Relaxed structures: BaSnO3

In BaSnO3, every Sn atom was replaced by Ti, Zr, Ta or Pb. Each began in the structure of BaSnO3, and the atoms and the lattice relaxed within its symmetry.

BaPbO3 (Pm-3m), unstable to distortion according to a learned potential, relaxed in PBE:
{"group": "Pm-3m", "cell": {"a": 4.35}, "sites": [["Ba", "1b", 0.5, 0.5, 0.5], ["O", "3d", 0, 0, 0.5], ["Pb", "1a", 0, 0, 0]]}

BaTiO3 (Pm-3m), held on the lattice of BaSnO3, relaxed in PBE:
{"group": "Pm-3m", "cell": {"a": 4.176}, "sites": [["Ba", "1b", 0.5, 0.5, 0.5], ["O", "3d", 0, 0, 0.5], ["Ti", "1a", 0, 0, 0]]}
